Crystal record: Zr3Ru2Cu (Cmmm)

This crystal was built from Zr3Fe2Cu (Cmmm) by replacing Fe by Ru.

Method
VASP relaxed the cell in r2SCAN, with PBE PAW potentials (Cu, Zr_sv, Ru_pv), a 500 eV cutoff, Gaussian smearing of 0.1 eV. A copy was also relaxed with PBEsol (GPAW) and the machine-learned potential PET-OMat-S.

Computing times, on virtual CPUs of a shared Intel Xeon server
Method | k-points | One run
r2SCAN (VASP) | 9×9×12 | not given
r2SCAN (GPAW) | 9×9×12 | 7.2 min on 8 CPUs
PBEsol (GPAW) | 9×9×12 | 2.8 min on 8 CPUs
MS-B86bl (VASP) | 9×9×12 | not given
PET-OMat-S | n/a | under 1 s on 1 CPU
One run is the wall time to compute the 6-atom cell from scratch, at fixed geometry with those k-points, plus any analysis of its bands, orbitals and charges, which differs between methods.

The density of states is a broadened average over interpolated bands, and can be 20% or more from the value at the Fermi level itself.

Structure
The crystal is orthorhombic (Cmmm). Its primitive cell in JSON:
{"lattice_angstrom": [[5.8579, 4.4002, 0.0], [-7.3264, -0.0302, 0.0], [0.0, 0.0, 3.2454]], "species": ["Ru", "Ru", "Cu", "Zr", "Zr", "Zr"], "fractional": [[0.8332, 0.1668, 0.5], [0.1668, 0.8332, 0.5], [0.5, 0.5, 0.5], [0.0, 0.0, 0.0], [0.6668, 0.3332, 0.0], [0.3332, 0.6668, 0.0]]}

Stability
At 0 K, PET-OMat-S finds no imaginary vibration in a supercell of 24 atoms.

Properties
Property | r2SCAN | PBEsol | PET-OMat-S
Formation energy (eV/atom) | −0.515 | −0.457 | −0.460
Volume per atom (Å³) | 17.34 | 16.85 | 17.52
Bulk modulus (GPa) | n/a | n/a | 154
Density of states at E_F (states/eV per atom) | 0.60 | 0.65 | n/a

It has no band gap in r2SCAN, and the states at the Fermi level are mainly Zr d and Ru d.